Relaxed structures: InAl2As3

Films of InAl2As3 with (11-20) faces were cut to different thicknesses. Each has the bulk's composition, and bare surfaces. Indices refer to the conventional cell of the ordered crystal (P3m1). On the cubic axes of the simpler crystal in which Al and In aren't told apart, (11-20) is of the type {110}. The in-plane lattice was held at the bulk's, and all atoms relaxed.

The (11-20) surface of InAl2As3 (P3m1), 4.1 Å film, relaxed in PBEsol (VASP):
12
Lattice="10.0783 0 0 0 7.1204 0 0 0 15.0563" pbc="T T F"
As 2.254 3.399 6.105
As 5.852 0.953 6.31
As 9.127 5.762 6.334
Al 0.112 3.749 7.227
In 3.448 1.383 7.259
Al 6.921 6.115 7.308
Al 6.921 2.555 7.749
Al 0.112 0.189 7.83
In 3.448 4.943 7.797
As 9.127 2.202 8.722
As 5.852 4.513 8.746
As 2.254 6.96 8.951

The (11-20) surface of InAl2As3 (P3m1), 6.2 Å film, relaxed in PBEsol (VASP):
18
Lattice="10.0783 0 0 0 7.1204 0 0 0 17.1126" pbc="T T F"
As 2.392 3.647 6.121
As 6.052 1.171 6.326
As 9.235 5.929 6.34
In 3.479 1.375 6.784
Al 0.1 3.754 6.936
Al 6.9 6.103 6.988
Al 6.654 2.131 8.556
As 9.156 2.196 8.556
In 3.147 4.516 8.556
As 5.831 4.519 8.556
Al 9.86 6.896 8.556
As 2.26 6.986 8.556
Al 6.9 6.103 10.125
Al 0.1 3.754 10.176
In 3.479 1.375 10.328
As 6.052 1.171 10.787
As 9.235 5.929 10.773
As 2.392 3.647 10.992

The (11-20) surface of InAl2As3 (P3m1), 8.2 Å film, relaxed in PBEsol (VASP):
24
Lattice="10.0783 0 0 0 7.1204 0 0 0 19.169" pbc="T T F"
As 2.363 3.622 6.045
As 6.045 1.17 6.322
As 9.252 5.936 6.352
In 3.501 1.438 6.896
Al 0.139 3.799 7.049
Al 6.959 6.169 7.123
In 3.254 4.622 8.332
Al 6.684 2.221 8.456
Al 9.939 6.992 8.465
As 9.168 2.249 8.625
As 5.892 4.588 8.634
As 2.314 7.036 8.624
As 5.892 1.028 10.535
As 2.314 3.476 10.544
As 9.168 5.809 10.544
Al 9.939 3.432 10.704
Al 6.684 5.781 10.713
In 3.254 1.062 10.837
Al 6.959 2.609 12.046
Al 0.139 0.238 12.12
In 3.501 4.998 12.273
As 9.252 2.376 12.817
As 6.045 4.731 12.847
As 2.363 0.062 13.124
